Relaxed structures: HfZrSe4

One point defect at a time was put into HfZrSe4: Se vacancy (next to 3 Hf); Zr vacancy; Cu interstitial. The perfect cell has 24 atoms. Its lattice was held, and the atoms relaxed.

A neutral Se vacancy (next to 3 Hf) in HfZrSe4 (P-3m1), 24-atom cell, spin-polarized, relaxed in PBE+D3(BJ) (VASP):
{"group": "P3m1", "cell": {"a": 7.456, "c": 12.116}, "sites": [["Hf", "1c", "2/3", "1/3", 0.4986], ["Hf", "3d", 0.1706, 0.3412, 0.502], ["Se", "1a", 0, 0, 0.8668], ["Se", "1b", "1/3", "2/3", 0.1315], ["Se", "1b", "1/3", "2/3", 0.6337], ["Se", "3d", 0.003, 0.5015, 0.3688], ["Se", "3d", 0.3304, 0.1652, 0.6278], ["Se", "3d", 0.3311, 0.1655, 0.1333], ["Se", "3d", 0.501, 0.0019, 0.8678], ["Zr", "1c", "2/3", "1/3", 0.0023], ["Zr", "3d", 0.1666, 0.3333, 0.9995]]}

A neutral Zr vacancy in HfZrSe4 (P-3m1), 24-atom cell, spin-polarized, relaxed in PBE+D3(BJ) (VASP):
{"group": "P-3m1", "cell": {"a": 7.456, "c": 12.116}, "sites": [["Hf", "1b", 0, 0, 0.5], ["Hf", "3f", 0, 0.5, 0.5], ["Se", "2d", "1/3", "2/3", 0.3681], ["Se", "2d", "1/3", "2/3", 0.8658], ["Se", "6i", 0.1648, 0.3296, 0.1266], ["Se", "6i", 0.1667, 0.3335, 0.6303], ["Zr", "3e", 0, 0.5, 0]]}

A neutral Cu interstitial in HfZrSe4 (P-3m1), 24-atom cell, spin-polarized, relaxed in PBE+D3(BJ) (VASP):
{"group": "P3m1", "cell": {"a": 7.456, "c": 12.116}, "sites": [["Cu", "1a", 0, 0, 0.2475], ["Hf", "1a", 0, 0, 0.5021], ["Hf", "3d", 0.0039, 0.5019, 0.5016], ["Se", "1b", "1/3", "2/3", 0.3691], ["Se", "1b", "1/3", "2/3", 0.8684], ["Se", "1c", "2/3", "1/3", 0.1333], ["Se", "1c", "2/3", "1/3", 0.6294], ["Se", "3d", 0.1663, 0.3325, 0.6317], ["Se", "3d", 0.1684, 0.3368, 0.1336], ["Se", "3d", 0.3328, 0.1664, 0.8661], ["Se", "3d", 0.3364, 0.1682, 0.3694], ["Zr", "1a", 0, 0, 0.9977], ["Zr", "3d", 0.5018, 0.0036, 0.9987]]}
